Relaxed structures: In2Si2O7

In In2Si2O7, one Si atom in 8 was replaced by Ga, Ge or Sb. All runs used one cell of 44 atoms, in which the atoms and the lattice relaxed.

In2Si2O7 (Fd-3m), relaxed in r2SCAN+D3(BJ)-ATM:
{"group": "Fd-3m", "origin": 2, "cell": {"a": 9.415}, "sites": [["In", "16d", 0, 0, 0.5], ["O", "8b", 0.125, 0.125, 0.625], ["O", "48f", 0.0711, 0.375, 0.375], ["Si", "16c", 0, 0, 0]]}

Ga substituting for Si in In2Si2O7 (Fd-3m), 1 in 8, spin-polarized, relaxed in r2SCAN:
{"group": "P2/m", "cell": {"a": 6.766, "b": 6.66, "c": 9.502, "beta": 91.15}, "sites": [["Ga", "1d", 0.5, 0, 0], ["In", "1b", 0, 0.5, 0], ["In", "1c", 0, 0, 0.5], ["In", "1e", 0.5, 0.5, 0], ["In", "1g", 0.5, 0, 0.5], ["In", "4o", 0.2502, 0.2498, 0.7504], ["O", "2m", 0.2332, 0, 0.9157], ["O", "2m", 0.2533, 0, 0.6219], ["O", "2m", 0.2557, 0, 0.3185], ["O", "2n", 0.2371, 0.5, 0.1881], ["O", "2n", 0.2428, 0.5, 0.8774], ["O", "2n", 0.2496, 0.5, 0.5748], ["O", "4o", 0.0517, 0.3003, 0.3756], ["O", "4o", 0.0672, 0.1966, 0.1214], ["O", "4o", 0.4389, 0.3055, 0.3809], ["O", "4o", 0.4509, 0.2178, 0.1336], ["Si", "1a", 0, 0, 0], ["Si", "1f", 0, 0.5, 0.5], ["Si", "1h", 0.5, 0.5, 0.5], ["Si", "4o", 0.2514, 0.2518, 0.2521]]}

Ga substituting for Si in In2Si2O7 (Fd-3m), 1 in 8, spin-polarized, relaxed in PBEsol:
{"group": "P2/m", "cell": {"a": 6.775, "b": 6.674, "c": 9.515, "beta": 91.16}, "sites": [["Ga", "1d", 0.5, 0, 0], ["In", "1b", 0, 0.5, 0], ["In", "1c", 0, 0, 0.5], ["In", "1e", 0.5, 0.5, 0], ["In", "1g", 0.5, 0, 0.5], ["In", "4o", 0.2496, 0.2495, 0.7508], ["O", "2m", 0.2334, 0, 0.9153], ["O", "2m", 0.2534, 0, 0.6219], ["O", "2m", 0.2559, 0, 0.3189], ["O", "2n", 0.2365, 0.5, 0.1875], ["O", "2n", 0.2426, 0.5, 0.8772], ["O", "2n", 0.2499, 0.5, 0.5749], ["O", "4o", 0.0512, 0.2998, 0.3755], ["O", "4o", 0.067, 0.1967, 0.1212], ["O", "4o", 0.4391, 0.3052, 0.3808], ["O", "4o", 0.4518, 0.2182, 0.1336], ["Si", "1a", 0, 0, 0], ["Si", "1f", 0, 0.5, 0.5], ["Si", "1h", 0.5, 0.5, 0.5], ["Si", "4o", 0.2513, 0.2521, 0.2518]]}

Ga substituting for Si in In2Si2O7 (Fd-3m), 1 in 8, spin-polarized, relaxed in r2SCAN+D3(BJ)-ATM:
{"group": "P2/m", "cell": {"a": 6.751, "b": 6.651, "c": 9.487, "beta": 91.09}, "sites": [["Ga", "1d", 0.5, 0, 0], ["In", "1b", 0, 0.5, 0], ["In", "1c", 0, 0, 0.5], ["In", "1e", 0.5, 0.5, 0], ["In", "1g", 0.5, 0, 0.5], ["In", "4o", 0.2503, 0.2499, 0.7503], ["O", "2m", 0.2333, 0, 0.9158], ["O", "2m", 0.2531, 0, 0.6219], ["O", "2m", 0.2555, 0, 0.3187], ["O", "2n", 0.2373, 0.5, 0.1878], ["O", "2n", 0.243, 0.5, 0.8773], ["O", "2n", 0.2496, 0.5, 0.5747], ["O", "4o", 0.0517, 0.3004, 0.3756], ["O", "4o", 0.0669, 0.1967, 0.1215], ["O", "4o", 0.4391, 0.3054, 0.3808], ["O", "4o", 0.4509, 0.2176, 0.1336], ["Si", "1a", 0, 0, 0], ["Si", "1f", 0, 0.5, 0.5], ["Si", "1h", 0.5, 0.5, 0.5], ["Si", "4o", 0.2514, 0.2518, 0.2521]]}

Ga substituting for Si in In2Si2O7 (Fd-3m), 1 in 8, spin-polarized, relaxed in HSE06:
{"group": "P2/m", "cell": {"a": 6.761, "b": 6.637, "c": 9.49, "beta": 91.22}, "sites": [["Ga", "1d", 0.5, 0, 0], ["In", "1b", 0, 0.5, 0], ["In", "1c", 0, 0, 0.5], ["In", "1e", 0.5, 0.5, 0], ["In", "1g", 0.5, 0, 0.5], ["In", "4o", 0.2507, 0.2501, 0.75], ["O", "2m", 0.2331, 0, 0.9149], ["O", "2m", 0.2533, 0, 0.6215], ["O", "2m", 0.2561, 0, 0.3184], ["O", "2n", 0.2373, 0.5, 0.1889], ["O", "2n", 0.2425, 0.5, 0.8778], ["O", "2n", 0.2494, 0.5, 0.5755], ["O", "4o", 0.0516, 0.2999, 0.3756], ["O", "4o", 0.0678, 0.1973, 0.1213], ["O", "4o", 0.4385, 0.3051, 0.3812], ["O", "4o", 0.4508, 0.2191, 0.1338], ["Si", "1a", 0, 0, 0], ["Si", "1f", 0, 0.5, 0.5], ["Si", "1h", 0.5, 0.5, 0.5], ["Si", "4o", 0.2516, 0.2507, 0.2528]]}

Ge substituting for Si in In2Si2O7 (Fd-3m), 1 in 8, relaxed in r2SCAN:
{"group": "P2/m", "cell": {"a": 6.721, "b": 6.673, "c": 9.471, "beta": 90.59}, "sites": [["Ge", "1d", 0.5, 0, 0], ["In", "1b", 0, 0.5, 0], ["In", "1c", 0, 0, 0.5], ["In", "1e", 0.5, 0.5, 0], ["In", "1g", 0.5, 0, 0.5], ["In", "4o", 0.2479, 0.2516, 0.7483], ["O", "2m", 0.2415, 0, 0.922], ["O", "2m", 0.2514, 0, 0.6239], ["O", "2m", 0.2524, 0, 0.3201], ["O", "2n", 0.244, 0.5, 0.1828], ["O", "2n", 0.2473, 0.5, 0.8759], ["O", "2n", 0.2495, 0.5, 0.5727], ["O", "4o", 0.0526, 0.3026, 0.3756], ["O", "4o", 0.0598, 0.1962, 0.1235], ["O", "4o", 0.4428, 0.3048, 0.3777], ["O", "4o", 0.4492, 0.2071, 0.1297], ["Si", "1a", 0, 0, 0], ["Si", "1f", 0, 0.5, 0.5], ["Si", "1h", 0.5, 0.5, 0.5], ["Si", "4o", 0.2493, 0.2521, 0.2517]]}

Ge substituting for Si in In2Si2O7 (Fd-3m), 1 in 8, relaxed in PBEsol:
{"group": "P2/m", "cell": {"a": 6.735, "b": 6.683, "c": 9.488, "beta": 90.63}, "sites": [["Ge", "1d", 0.5, 0, 0], ["In", "1b", 0, 0.5, 0], ["In", "1c", 0, 0, 0.5], ["In", "1e", 0.5, 0.5, 0], ["In", "1g", 0.5, 0, 0.5], ["In", "4o", 0.2479, 0.2517, 0.7482], ["O", "2m", 0.2412, 0, 0.9211], ["O", "2m", 0.2514, 0, 0.6238], ["O", "2m", 0.2526, 0, 0.3202], ["O", "2n", 0.2436, 0.5, 0.1826], ["O", "2n", 0.2471, 0.5, 0.8759], ["O", "2n", 0.2496, 0.5, 0.573], ["O", "4o", 0.0522, 0.3021, 0.3756], ["O", "4o", 0.0599, 0.1964, 0.1233], ["O", "4o", 0.4429, 0.3044, 0.3778], ["O", "4o", 0.4498, 0.2081, 0.1298], ["Si", "1a", 0, 0, 0], ["Si", "1f", 0, 0.5, 0.5], ["Si", "1h", 0.5, 0.5, 0.5], ["Si", "4o", 0.2492, 0.2521, 0.2517]]}

Ge substituting for Si in In2Si2O7 (Fd-3m), 1 in 8, relaxed in r2SCAN+D3(BJ)-ATM:
{"group": "P2/m", "cell": {"a": 6.708, "b": 6.662, "c": 9.455, "beta": 90.56}, "sites": [["Ge", "1d", 0.5, 0, 0], ["In", "1b", 0, 0.5, 0], ["In", "1c", 0, 0, 0.5], ["In", "1e", 0.5, 0.5, 0], ["In", "1g", 0.5, 0, 0.5], ["In", "4o", 0.2479, 0.2516, 0.7483], ["O", "2m", 0.2415, 0, 0.922], ["O", "2m", 0.2513, 0, 0.6239], ["O", "2m", 0.2523, 0, 0.3201], ["O", "2n", 0.2441, 0.5, 0.1826], ["O", "2n", 0.2474, 0.5, 0.8759], ["O", "2n", 0.2495, 0.5, 0.5726], ["O", "4o", 0.0526, 0.3026, 0.3756], ["O", "4o", 0.0597, 0.1962, 0.1235], ["O", "4o", 0.4429, 0.3047, 0.3776], ["O", "4o", 0.4491, 0.2071, 0.1297], ["Si", "1a", 0, 0, 0], ["Si", "1f", 0, 0.5, 0.5], ["Si", "1h", 0.5, 0.5, 0.5], ["Si", "4o", 0.2493, 0.2521, 0.2517]]}

Ge substituting for Si in In2Si2O7 (Fd-3m), 1 in 8, relaxed in HSE06:
{"group": "P2/m", "cell": {"a": 6.708, "b": 6.657, "c": 9.451, "beta": 90.61}, "sites": [["Ge", "1d", 0.5, 0, 0], ["In", "1b", 0, 0.5, 0], ["In", "1c", 0, 0, 0.5], ["In", "1e", 0.5, 0.5, 0], ["In", "1g", 0.5, 0, 0.5], ["In", "4o", 0.2477, 0.2517, 0.7482], ["O", "2m", 0.2415, 0, 0.9218], ["O", "2m", 0.2514, 0, 0.6239], ["O", "2m", 0.2525, 0, 0.3202], ["O", "2n", 0.2439, 0.5, 0.1826], ["O", "2n", 0.2472, 0.5, 0.8759], ["O", "2n", 0.2495, 0.5, 0.5729], ["O", "4o", 0.0524, 0.3023, 0.3756], ["O", "4o", 0.0598, 0.1963, 0.1234], ["O", "4o", 0.4428, 0.3046, 0.3778], ["O", "4o", 0.4494, 0.2073, 0.1296], ["Si", "1a", 0, 0, 0], ["Si", "1f", 0, 0.5, 0.5], ["Si", "1h", 0.5, 0.5, 0.5], ["Si", "4o", 0.2493, 0.2521, 0.2517]]}

Sb substituting for Si in In2Si2O7 (Fd-3m), 1 in 8, relaxed in r2SCAN:
{"group": "P2/m", "cell": {"a": 6.814, "b": 6.711, "c": 9.56, "beta": 91.26}, "sites": [["In", "1b", 0, 0.5, 0], ["In", "1c", 0, 0, 0.5], ["In", "1e", 0.5, 0.5, 0], ["In", "1g", 0.5, 0, 0.5], ["In", "4o", 0.2422, 0.2574, 0.7419], ["O", "2m", 0.234, 0, 0.9172], ["O", "2m", 0.2532, 0, 0.6234], ["O", "2m", 0.2542, 0, 0.3186], ["O", "2n", 0.2387, 0.5, 0.1873], ["O", "2n", 0.2457, 0.5, 0.8766], ["O", "2n", 0.2486, 0.5, 0.5722], ["O", "4o", 0.0525, 0.303, 0.3766], ["O", "4o", 0.0662, 0.195, 0.1219], ["O", "4o", 0.4385, 0.3065, 0.3799], ["O", "4o", 0.45, 0.215, 0.134], ["Sb", "1d", 0.5, 0, 0], ["Si", "1a", 0, 0, 0], ["Si", "1f", 0, 0.5, 0.5], ["Si", "1h", 0.5, 0.5, 0.5], ["Si", "4o", 0.2464, 0.2545, 0.255]]}

Sb substituting for Si in In2Si2O7 (Fd-3m), 1 in 8, relaxed in PBEsol:
{"group": "P2/m", "cell": {"a": 6.828, "b": 6.719, "c": 9.577, "beta": 91.35}, "sites": [["In", "1b", 0, 0.5, 0], ["In", "1c", 0, 0, 0.5], ["In", "1e", 0.5, 0.5, 0], ["In", "1g", 0.5, 0, 0.5], ["In", "4o", 0.2426, 0.2574, 0.7418], ["O", "2m", 0.2333, 0, 0.9155], ["O", "2m", 0.2534, 0, 0.6232], ["O", "2m", 0.2545, 0, 0.3186], ["O", "2n", 0.2379, 0.5, 0.1871], ["O", "2n", 0.2453, 0.5, 0.8767], ["O", "2n", 0.2488, 0.5, 0.5725], ["O", "4o", 0.0519, 0.3024, 0.3765], ["O", "4o", 0.0668, 0.1953, 0.1214], ["O", "4o", 0.4386, 0.306, 0.3801], ["O", "4o", 0.451, 0.2166, 0.1345], ["Sb", "1d", 0.5, 0, 0], ["Si", "1a", 0, 0, 0], ["Si", "1f", 0, 0.5, 0.5], ["Si", "1h", 0.5, 0.5, 0.5], ["Si", "4o", 0.2462, 0.2544, 0.2549]]}

Sb substituting for Si in In2Si2O7 (Fd-3m), 1 in 8, relaxed in r2SCAN+D3(BJ)-ATM:
{"group": "P2/m", "cell": {"a": 6.799, "b": 6.702, "c": 9.543, "beta": 91.19}, "sites": [["In", "1b", 0, 0.5, 0], ["In", "1c", 0, 0, 0.5], ["In", "1e", 0.5, 0.5, 0], ["In", "1g", 0.5, 0, 0.5], ["In", "4o", 0.2423, 0.2574, 0.7419], ["O", "2m", 0.234, 0, 0.9171], ["O", "2m", 0.2531, 0, 0.6235], ["O", "2m", 0.254, 0, 0.3187], ["O", "2n", 0.2389, 0.5, 0.1872], ["O", "2n", 0.2458, 0.5, 0.8765], ["O", "2n", 0.2486, 0.5, 0.5721], ["O", "4o", 0.0525, 0.3031, 0.3766], ["O", "4o", 0.0661, 0.195, 0.122], ["O", "4o", 0.4389, 0.3064, 0.3798], ["O", "4o", 0.45, 0.2149, 0.1341], ["Sb", "1d", 0.5, 0, 0], ["Si", "1a", 0, 0, 0], ["Si", "1f", 0, 0.5, 0.5], ["Si", "1h", 0.5, 0.5, 0.5], ["Si", "4o", 0.2464, 0.2545, 0.255]]}

Sb substituting for Si in In2Si2O7 (Fd-3m), 1 in 8, relaxed in HSE06:
{"group": "P2/m", "cell": {"a": 6.803, "b": 6.695, "c": 9.54, "beta": 91.31}, "sites": [["In", "1b", 0, 0.5, 0], ["In", "1c", 0, 0, 0.5], ["In", "1e", 0.5, 0.5, 0], ["In", "1g", 0.5, 0, 0.5], ["In", "4o", 0.2422, 0.2575, 0.7418], ["O", "2m", 0.2343, 0, 0.9171], ["O", "2m", 0.2529, 0, 0.6233], ["O", "2m", 0.2537, 0, 0.3189], ["O", "2n", 0.2382, 0.5, 0.1876], ["O", "2n", 0.2453, 0.5, 0.8764], ["O", "2n", 0.2487, 0.5, 0.5725], ["O", "4o", 0.052, 0.3026, 0.3767], ["O", "4o", 0.0662, 0.1951, 0.1218], ["O", "4o", 0.4384, 0.3063, 0.38], ["O", "4o", 0.4501, 0.2147, 0.1339], ["Sb", "1d", 0.5, 0, 0], ["Si", "1a", 0, 0, 0], ["Si", "1f", 0, 0.5, 0.5], ["Si", "1h", 0.5, 0.5, 0.5], ["Si", "4o", 0.2462, 0.2544, 0.2549]]}
